Orthorhombic ErCoGe3 from first principles

The starting structure is that of YNiGe3 (Cmmm), with Y replaced by Er, and Ni replaced by Co.

VASP relaxed the atoms and the lattice in PBE, with PBE PAW potentials (Co, Ge_d, Er_3), a 520 eV cutoff, Gaussian smearing of 0.1 eV and 6×7×6 k-points along the computed cell's own vectors. The spins are collinear and spin–orbit coupling is left out, so no moment has an orbital part. An atom's moment is the part within a sphere round it, so the atoms' moments needn't add up to the cell's.

Computing times, on virtual CPUs of a shared Intel Xeon server
Method | k-points | Work | Runs | Total CPU time
PBE (VASP) | 6×7×6 | 1 cell of 10 atoms, relaxed | 7 | 6 h
A total includes any relaxation, mostly from another method's geometry, and further runs for band edges, spin states, other properties or references, whose cells and meshes can differ.

The 4f electrons of Er are frozen in the core, as in Er³⁺, so no computed moment includes theirs. By Hund's rules the free ion has 9 μB, from spin and orbit together, and a crystal's field can lower that. The PBE formation energy is against the pure elements, each relaxed by the same method, and has no fitted corrections. In a test on known compounds, such values lay typically 0.05 eV per atom from measured enthalpies, and over 0.18 in one case of ten. It doesn't show whether the crystal is stable against other compounds.

The crystal is orthorhombic (Cmmm). Its 10-atom cell in fractional coordinates:
a, b, c = 4.096, 4.073, 11.001 Å; α, β, γ = 90°, 79.27°, 90°
Co 0.3901 0 0.2198
Co 0.6099 0 0.7802
Ge 0.9418 0 0.1163
Ge 0.0582 0 0.8837
Ge 0.7148 0 0.5703
Ge 0.2852 0 0.4297
Ge 0.5578 0.5 0.8843
Ge 0.4422 0.5 0.1157
Er 0.1689 0.5 0.6622
Er 0.8311 0.5 0.3378

Spin moments in μB, without the 4f electrons of Er, in the same order of atoms:
PBE: 0.00 0.00 0.00 0.00 0.00 0.00 0.00 0.00 0.00 0.00

Net spin moment of the 10-atom cell, without the 4f electrons of Er: PBE gives 0.00 μB
Formation energy: PBE gives −0.509 eV/atom
Volume: PBE gives 18.03 Å³ per atom

In PBE the state given has no atom with a moment of 0.1 μB or more, and no gap or one of under 0.1 eV. Its spins started with sizes of 2.5 μB on Co. The crystal was first relaxed from a start with parallel spins, and two other patterns of signs were then tried at that geometry. Both ended with much the same moments as the first. An order that wasn't tried may lie lower. The relaxation kept the symmetry of the atoms and their starting spins. Any distortions of under 0.02 Å were then averaged out.